Relaxed structures: CaBi2SnO6

In CaBi2SnO6, every Bi atom was replaced by Al, Sc, Sb or La. Each began in the structure of CaBi2SnO6, and the atoms and the lattice relaxed within its symmetry.

CaBi2SnO6 (R3), relaxed in PBEsol (our DFT code):
{"group": "R3", "cell": {"a": 5.859, "c": 14.771}, "sites": [["Bi", "3a", 0, 0, 0.2812], ["Bi", "3a", 0, 0, 0.7813], ["Ca", "3a", 0, 0, 0.0003], ["O", "9b", 0.0771, 0.344, 0.556], ["O", "9b", 0.0823, 0.6952, 0.0609], ["Sn", "3a", 0, 0, 0.4925]]}

CaBi2SnO6 (R3), relaxed in LDA (GPAW):
{"group": "R3", "cell": {"a": 5.806, "c": 14.509}, "sites": [["Bi", "3a", 0, 0, 0.22], ["Bi", "3a", 0, 0, 0.7201], ["Ca", "3a", 0, 0, 0.9993], ["O", "9b", 0.0108, 0.4123, 0.7769], ["O", "9b", 0.0287, 0.7504, 0.6058], ["Sn", "3a", 0, 0, 0.5068]]}

CaAl2SnO6 (R3), relaxed in LDA (GPAW):
{"group": "R3", "cell": {"a": 5.123, "c": 13.244}, "sites": [["Al", "3a", 0, 0, 0.2895], ["Al", "3a", 0, 0, 0.7895], ["Ca", "3a", 0, 0, 0.0228], ["O", "9b", 0.0044, 0.3812, 0.5486], ["O", "9b", 0.0147, 0.5827, 0.0527], ["Sn", "3a", 0, 0, 0.4999]]}

CaSc2SnO6 (R3), relaxed in PBEsol (our DFT code):
{"group": "R3", "cell": {"a": 5.433, "c": 14.457}, "sites": [["Ca", "3a", 0, 0, 0.0075], ["O", "9b", 0.0022, 0.3161, 0.8865], ["O", "9b", 0.0296, 0.6229, 0.0579], ["Sc", "3a", 0, 0, 0.2845], ["Sc", "3a", 0, 0, 0.7883], ["Sn", "3a", 0, 0, 0.4922]]}

CaSc2SnO6 (R3), relaxed in LDA (GPAW):
{"group": "R3", "cell": {"a": 5.378, "c": 14.275}, "sites": [["Ca", "3a", 0, 0, 0.0075], ["O", "9b", 0.0016, 0.3158, 0.8865], ["O", "9b", 0.0298, 0.6221, 0.0579], ["Sc", "3a", 0, 0, 0.2844], ["Sc", "3a", 0, 0, 0.7882], ["Sn", "3a", 0, 0, 0.4925]]}

CaSb2SnO6 (R3), relaxed in LDA (GPAW):
{"group": "R3", "cell": {"a": 5.843, "c": 15.094}, "sites": [["Ca", "3a", 0, 0, 0.9998], ["O", "9b", 0.0237, 0.462, 0.7846], ["O", "9b", 0.0553, 0.6044, 0.2765], ["Sb", "3a", 0, 0, 0.2033], ["Sb", "3a", 0, 0, 0.6996], ["Sn", "3a", 0, 0, 0.5082]]}

CaSb2SnO6 (R3), relaxed in r2SCAN (our DFT code):
{"group": "R3", "cell": {"a": 5.97, "c": 15.994}, "sites": [["Ca", "3a", 0, 0, 0.996], ["O", "9b", 0.1718, 0.3548, 0.5451], ["O", "9b", 0.1786, 0.7991, 0.0582], ["Sb", "3a", 0, 0, 0.3088], ["Sb", "3a", 0, 0, 0.8023], ["Sn", "3a", 0, 0, 0.4887]]}
